Relaxed structures: CoNi5

A uniaxial stress strained CoNi5 along [110]. Positive strain is tensile. Indices refer to the conventional cell of the ordered crystal (P4/mmm). On the cubic axes of the simpler crystal in which Co and Ni aren't told apart, [110] is of the type <100>. The atoms and the rest of the lattice relaxed, so that the only stress is the imposed one.

CoNi5 (P4/mmm), spin-polarized, relaxed in HSE03 (doubtful: this method may have relaxed the cell to another structure than the given one):
{"group": "P4/mmm", "cell": {"a": 2.549, "c": 10.243}, "sites": [["Co", "1a", 0, 0, 0], ["Ni", "1d", 0.5, 0.5, 0.5], ["Ni", "2g", 0, 0, 0.3315], ["Ni", "2h", 0.5, 0.5, 0.1681]]}

CoNi5 (P4/mmm), -1.6% uniaxial strain along [110], spin-polarized, relaxed in r2SCAN:
{"group": "Cmmm", "cell": {"a": 3.413, "b": 3.496, "c": 10.573}, "sites": [["Co", "2a", 0, 0, 0], ["Ni", "2c", 0, 0.5, 0.5], ["Ni", "4k", 0, 0, 0.3349], ["Ni", "4l", 0, 0.5, 0.1673]]}

CoNi5 (P4/mmm), -1.6% uniaxial strain along [110], spin-polarized, relaxed in PBEsol:
{"group": "Cmmm", "cell": {"a": 3.398, "b": 3.477, "c": 10.502}, "sites": [["Co", "2a", 0, 0, 0], ["Ni", "2c", 0, 0.5, 0.5], ["Ni", "4k", 0, 0, 0.3341], ["Ni", "4l", 0, 0.5, 0.1656]]}

CoNi5 (P4/mmm), -0.8% uniaxial strain along [110], spin-polarized, relaxed in r2SCAN:
{"group": "Cmmm", "cell": {"a": 3.441, "b": 3.482, "c": 10.547}, "sites": [["Co", "2a", 0, 0, 0], ["Ni", "2c", 0, 0.5, 0.5], ["Ni", "4k", 0, 0, 0.3349], ["Ni", "4l", 0, 0.5, 0.1673]]}

CoNi5 (P4/mmm), -0.8% uniaxial strain along [110], spin-polarized, relaxed in PBEsol:
{"group": "Cmmm", "cell": {"a": 3.426, "b": 3.465, "c": 10.472}, "sites": [["Co", "2a", 0, 0, 0], ["Ni", "2c", 0, 0.5, 0.5], ["Ni", "4k", 0, 0, 0.3342], ["Ni", "4l", 0, 0.5, 0.1656]]}

CoNi5 (P4/mmm), -0.8% uniaxial strain along [110], spin-polarized, relaxed in HSE03 (doubtful: this method may have relaxed the cell to another structure than the given one):
{"group": "Cmmm", "cell": {"a": 3.576, "b": 3.607, "c": 10.295}, "sites": [["Co", "2a", 0, 0, 0], ["Ni", "2c", 0, 0.5, 0.5], ["Ni", "4k", 0, 0, 0.3317], ["Ni", "4l", 0, 0.5, 0.1684]]}

CoNi5 (P4/mmm), +0.8% uniaxial strain along [110], spin-polarized, relaxed in r2SCAN:
{"group": "Cmmm", "cell": {"a": 3.455, "b": 3.496, "c": 10.501}, "sites": [["Co", "2a", 0, 0, 0], ["Ni", "2c", 0, 0.5, 0.5], ["Ni", "4k", 0, 0, 0.3349], ["Ni", "4l", 0, 0.5, 0.1673]]}

CoNi5 (P4/mmm), +0.8% uniaxial strain along [110], spin-polarized, relaxed in PBEsol:
{"group": "Cmmm", "cell": {"a": 3.442, "b": 3.481, "c": 10.417}, "sites": [["Co", "2a", 0, 0, 0], ["Ni", "2c", 0, 0.5, 0.5], ["Ni", "4k", 0, 0, 0.3342], ["Ni", "4l", 0, 0.5, 0.1656]]}

CoNi5 (P4/mmm), +1.6% uniaxial strain along [110], spin-polarized, relaxed in r2SCAN:
{"group": "Cmmm", "cell": {"a": 3.441, "b": 3.524, "c": 10.483}, "sites": [["Co", "2a", 0, 0, 0], ["Ni", "2c", 0, 0.5, 0.5], ["Ni", "4k", 0, 0, 0.335], ["Ni", "4l", 0, 0.5, 0.1673]]}

CoNi5 (P4/mmm), +1.6% uniaxial strain along [110], spin-polarized, relaxed in PBEsol:
{"group": "Cmmm", "cell": {"a": 3.432, "b": 3.509, "c": 10.392}, "sites": [["Co", "2a", 0, 0, 0], ["Ni", "2c", 0, 0.5, 0.5], ["Ni", "4k", 0, 0, 0.3342], ["Ni", "4l", 0, 0.5, 0.1656]]}

CoNi5 (P4/mmm), +1.6% uniaxial strain along [110], other dimensions held, spin-polarized, relaxed in r2SCAN:
{"group": "Cmmm", "cell": {"a": 3.469, "b": 3.524, "c": 10.522}, "sites": [["Co", "2a", 0, 0, 0], ["Ni", "2c", 0, 0.5, 0.5], ["Ni", "4k", 0, 0, 0.335], ["Ni", "4l", 0, 0.5, 0.1673]]}

CoNi5 (P4/mmm), +1.6% uniaxial strain along [110], other dimensions held, spin-polarized, relaxed in PBEsol:
{"group": "Cmmm", "cell": {"a": 3.453, "b": 3.509, "c": 10.444}, "sites": [["Co", "2a", 0, 0, 0], ["Ni", "2c", 0, 0.5, 0.5], ["Ni", "4k", 0, 0, 0.3342], ["Ni", "4l", 0, 0.5, 0.1656]]}
